Relaxed structures: CaV2O6

In CaV2O6, every Ca atom was replaced by Cu, Zn or Cd. Each began in the structure of CaV2O6, and the atoms and the lattice relaxed within its symmetry.

CuV2O6 (C2/m), spin-polarized, unstable to distortion according to a learned potential, relaxed in PBE (VASP):
{"group": "C2/m", "cell": {"a": 9.673, "b": 3.588, "c": 6.823, "beta": 100.55}, "sites": [["Cu", "2a", 0, 0, 0], ["O", "4i", 0.0813, 0, 0.7707], ["O", "4i", 0.1314, 0.5, 0.1223], ["O", "4i", 0.2391, 0.5, 0.6027], ["V", "4i", 0.2334, 0, 0.6855]]}

ZnV2O6 (C2/m), unstable to distortion according to a learned potential, relaxed in PBE (VASP):
{"group": "C2/m", "cell": {"a": 9.908, "b": 3.562, "c": 6.976, "beta": 98.82}, "sites": [["O", "4i", 0.1009, 0, 0.7779], ["O", "4i", 0.1217, 0.5, 0.1282], ["O", "4i", 0.2395, 0, 0.3935], ["V", "4i", 0.2465, 0, 0.688], ["Zn", "2a", 0, 0, 0]]}

CdV2O6 (C2/m), relaxed in PBE (VASP):
{"group": "C2/m", "cell": {"a": 10.519, "b": 3.611, "c": 7.248, "beta": 100.19}, "sites": [["Cd", "2a", 0, 0, 0], ["O", "4i", 0.1161, 0, 0.7644], ["O", "4i", 0.1214, 0.5, 0.1418], ["O", "4i", 0.236, 0, 0.3962], ["V", "4i", 0.2495, 0.5, 0.3215]]}
